Relaxed structures: ZrTaNb2N4

In ZrTaNb2N4, one Ta atom in 4 was replaced by Ti, V or Sb. All runs used one cell of 32 atoms, in which the atoms and the lattice relaxed.

Ti substituting for Ta in ZrTaNb2N4 (P3m1), 1 in 4, relaxed in PBEsol:
{"group": "P3m1", "cell": {"a": 5.99, "c": 10.978}, "sites": [["N", "1b", "1/3", "2/3", 0.2445], ["N", "1b", "1/3", "2/3", 0.5076], ["N", "1b", "1/3", "2/3", 0.7492], ["N", "1b", "1/3", "2/3", 0.9983], ["N", "3d", 0.3326, 0.1663, 0.9985], ["N", "3d", 0.333, 0.1665, 0.2442], ["N", "3d", 0.3331, 0.1665, 0.5079], ["N", "3d", 0.334, 0.167, 0.7497], ["Nb", "1a", 0, 0, 0.1245], ["Nb", "1c", "2/3", "1/3", 0.8746], ["Nb", "3d", 0.0003, 0.5001, 0.1245], ["Nb", "3d", 0.1662, 0.3325, 0.8735], ["Ta", "3d", 0.501, 0.002, 0.6252], ["Ti", "1a", 0, 0, 0.624], ["Zr", "1c", "2/3", "1/3", 0.3762], ["Zr", "3d", 0.1663, 0.3327, 0.3769]]}

V substituting for Ta in ZrTaNb2N4 (P3m1), 1 in 4, relaxed in PBEsol:
{"group": "P3m1", "cell": {"a": 5.972, "c": 10.989}, "sites": [["N", "1b", "1/3", "2/3", 0.2443], ["N", "1b", "1/3", "2/3", 0.5084], ["N", "1b", "1/3", "2/3", 0.749], ["N", "1b", "1/3", "2/3", 0.9984], ["N", "3d", 0.3298, 0.1649, 0.7483], ["N", "3d", 0.3304, 0.1652, 0.5091], ["N", "3d", 0.333, 0.1665, 0.9983], ["N", "3d", 0.3331, 0.1666, 0.2443], ["Nb", "1a", 0, 0, 0.1244], ["Nb", "1c", "2/3", "1/3", 0.8745], ["Nb", "3d", 0.0003, 0.5001, 0.1243], ["Nb", "3d", 0.1661, 0.3323, 0.8738], ["Ta", "3d", 0.5015, 0.0029, 0.6259], ["V", "1a", 0, 0, 0.6241], ["Zr", "1c", "2/3", "1/3", 0.3753], ["Zr", "3d", 0.1663, 0.3326, 0.3765]]}

Sb substituting for Ta in ZrTaNb2N4 (P3m1), 1 in 4, relaxed in PBEsol:
{"group": "P3m1", "cell": {"a": 6.044, "c": 11.082}, "sites": [["N", "1b", "1/3", "2/3", 0.2436], ["N", "1b", "1/3", "2/3", 0.5071], ["N", "1b", "1/3", "2/3", 0.7502], ["N", "1b", "1/3", "2/3", 0.9987], ["N", "3d", 0.3291, 0.1645, 0.0007], ["N", "3d", 0.3303, 0.1651, 0.2421], ["N", "3d", 0.3548, 0.1774, 0.4998], ["N", "3d", 0.3595, 0.1797, 0.7588], ["Nb", "1a", 0, 0, 0.1242], ["Nb", "1c", "2/3", "1/3", 0.8828], ["Nb", "3d", 0.0007, 0.5003, 0.1244], ["Nb", "3d", 0.1673, 0.3345, 0.8758], ["Sb", "1a", 0, 0, 0.6225], ["Ta", "3d", 0.5017, 0.0035, 0.6253], ["Zr", "1c", "2/3", "1/3", 0.3683], ["Zr", "3d", 0.1666, 0.3332, 0.3739]]}
